PbInAsSe (R3m)

PbInAsSe was modelled from CdInAsSe (R3m) by replacing Cd by Pb.

Our DFT code relaxed the cell in r2SCAN, with our DFT code's soft PAW datasets, plane waves to 500 eV, Gaussian smearing of 0.1 eV. That geometry also served for the hybrid HSE06 (VASP). A copy was also relaxed with PBEsol (our DFT code).

Computing times, on virtual CPUs of a shared Intel Xeon server
Method | k-points | One run
r2SCAN (our DFT code) | 10×10×10 | 4.2 min on 1 CPU
PBEsol (our DFT code) | 10×10×10 | 2.4 min on 1 CPU
LAK (VASP) | 10×10×10 | not given
TASK (VASP) | 10×10×10 | not given
DD-RSH-CAM (VASP) | 5×5×5 | not given
HSE06 (VASP) | 5×5×5 | not given
One run is the wall time to compute the 4-atom cell from scratch, at fixed geometry with those k-points, plus any analysis of its bands, orbitals and charges, which differs between methods. One run of DD-RSH-CAM (VASP) leaves out the run for its permittivity.

A machine-learned potential finds that this structure, once disturbed, distorts and gains at least 73 meV per atom. Spin-orbit coupling is left out of the properties listed below, though the crystal holds Pb.

data_PbInAsSe
_symmetry_space_group_name_H-M 'R3m'
_symmetry_Int_Tables_number 160
_cell_length_a 4.355
_cell_length_b 4.355
_cell_length_c 24.635
_cell_angle_alpha 90
_cell_angle_beta 90
_cell_angle_gamma 120
loop_
_atom_site_label
_atom_site_fract_x
_atom_site_fract_y
_atom_site_fract_z
As1 0 0 0.1321
Se1 0 0 0.6105
Pb1 0 0 0.0014
In1 0 0 0.4985

In has 3 As at 2.64 and 1 Se at 2.76 Å.

At 0 K, r2SCAN finds it unstable against strain.

Property | Method and value
Band gap (eV) | r2SCAN gives 0.56, HSE06 gives 0.82, PBEsol gives 0.27
Formation energy (eV/atom) | r2SCAN gives −0.328, PBEsol gives −0.151
Volume per atom (Å³) | r2SCAN gives 33.72, PBEsol gives 33.07
Harmonic-mean electron mass (m_e) | r2SCAN gives 0.402
Harmonic-mean hole mass (m_e) | r2SCAN gives 0.50
Highest TO phonon at Γ (cm⁻¹) | PBEsol gives 199

In r2SCAN the gap is indirect; the valence edge is mainly As p and Se p. TASK in the program VASP disagrees on the band gap, giving 1.32 eV.